Crystal record: In4GaP5 (Cm)

The starting structure is that of InP (F-43m), with 1/5 of the In replaced by Ga in one ordered arrangement.

We optimised the atoms and lattice with plane-wave LDA in VASP, keeping the symmetry. For comparison we relaxed it with the machine-learned potential PET-OMat-S+D3(BJ).

Computing times, on virtual CPUs of a shared server
Method | k-points | One run
LDA (VASP) | 7×7×7 | 3.2 min on 8 CPUs
PET-OMat-S+D3(BJ) | n/a | under 1 s on 1 CPU
One run is the wall time to compute the 10-atom cell from scratch, at fixed geometry with those k-points, plus any analysis of its bands, orbitals and charges, which differs between methods.

The formation energy's elemental references include orthorhombic P.

The crystal is monoclinic (Cm). Its primitive cell in extended XYZ format, in Å:
10
Lattice="0 0 -4.0576 -4.735 -4.7864 2.0288 -7.4654 4.7864 2.0288" pbc="T T T"
P -7.98 -1.511 2.029
P -4.867 -0.555 0
P -1.441 0.595 -2.029
P -10.136 1.426 0
P -6.768 2.445 -2.029
Ga -6.774 -1.924 0
In -4.781 -4.724 2.029
In -8.753 0.899 2.029
In -5.384 1.919 0
In -3.434 -0.962 -2.029

In has 4 P at 2.51 to 2.53 Å; Ga has 4 P at 2.34 to 2.40 Å.

At 0 K, PET-OMat-S+D3(BJ) finds no imaginary vibration in a supercell of 80 atoms.

Band gap (eV): LDA gives 0.73
Formation energy (eV/atom): LDA gives −0.247, PET-OMat-S+D3(BJ) gives −0.221
Volume per atom (Å³): LDA gives 23.69, PET-OMat-S+D3(BJ) gives 24.39
Bulk modulus (GPa): PET-OMat-S+D3(BJ) gives 67
Harmonic-mean electron mass (m_e): LDA gives 0.060
Harmonic-mean hole mass (m_e): LDA gives 0.14

In LDA the gap is direct; the valence edge is mainly P p; the conduction edge is mainly P s and In s.